Crystal record: RbBaCrO3 (Cmce)

The starting structure is that of KBaFeO3 (Cmce), with Fe replaced by Cr, and K replaced by Rb.

VASP relaxed the atoms and the lattice in PBE+U, with PBE PAW potentials (O, Cr_pv, Rb_sv, Ba_sv_GW), a 520 eV cutoff, Gaussian smearing of 0.05 eV, U = 3.7 eV on Cr d and 4×4×2 k-points along the computed cell's own vectors. r2SCAN was run once at that geometry, with no U, from the same starting spins. Its potential for Cr has the 3p shell in the core. The spins are collinear and spin–orbit coupling is left out, so no moment has an orbital part. An atom's moment is the part within a sphere round it, so the atoms' moments needn't add up to the cell's. In a test, such moments on V to Ni lay typically 0.2 to 0.4 μB from measured ordered moments. In a test, a search of spin orders like the one below ended with antiparallel spins for three in four known antiferromagnets, and with parallel ones for seven in eight ferromagnets.

Computing times, on virtual CPUs of a shared server
Method | k-points | Work | Runs | Total CPU time
PBE+U (VASP) | 4×4×2 | 1 cell of 24 atoms, relaxed | 6 | 18 h
r2SCAN (VASP) | 4×4×2 | 1 cell of 24 atoms, fixed geometry | 1 | 1.9 h
A total includes any relaxation, mostly from another method's geometry, and further runs for band edges, spin states, other properties or references, whose cells and meshes can differ.

A machine-learned potential finds that the relaxed structure, once disturbed, distorts and gains about 7 meV per atom or more. The PBE+U formation energy is against the pure elements, each relaxed by the same method but with no U on Cr. It includes the fitted corrections of Wang et al. (2021) that the Materials Project uses: −0.687 eV for each O and −1.999 eV for each Cr. In a test on known compounds, such values lay typically 0.05 eV per atom from measured enthalpies, and over 0.18 in one case of ten. It doesn't show whether the crystal is stable against other compounds.

The crystal is orthorhombic, Cmce (No. 64), with a = 5.962 Å, b = 11.770 Å, c = 13.178 Å. These and the sites are of the conventional cell, and the computed one has 24 atoms.

Element | Site | Position | Spin moment in PBE+U (μB) | Spin moment in r2SCAN (μB)
O | 8e | 1/4, 0.2414, 1/4 | −0.09 | −0.03
O | 8f | 0, 0.4270, 0.1164 | −0.04 | 0.00
O | 8f | 0, 0.1768, 0.0483 | −0.04 | 0.00
Cr | 8f | 0, 0.2745, 0.1602 | 2.98 | 2.83
Rb | 8f | 0, 0.4533, 0.3588 | 0.00 | 0.00
Ba | 8f | 0, 0.1459, 0.4186 | 0.00 | 0.01

Net spin moment of the 24-atom cell: PBE+U gives 12.00 μB, r2SCAN gives 12.00 μB
Formation energy: PBE+U gives −2.255 eV/atom
Volume: PBE+U gives 19.27 Å³ per atom

In PBE+U the state given has parallel spins, and a gap at the computed k-points. Its spins started with sizes of 4 μB on Cr. The crystal was first relaxed from a start with parallel spins, and two other patterns of signs were then tried at that geometry. The first state is the one given. The nearest other had antiparallel spins that cancel, and lay within 1 meV per atom of Cr of it, above or below. So small a difference leaves the true order open. The relaxation kept the symmetry of the atoms and their starting spins. Any distortions of under 0.02 Å were then averaged out.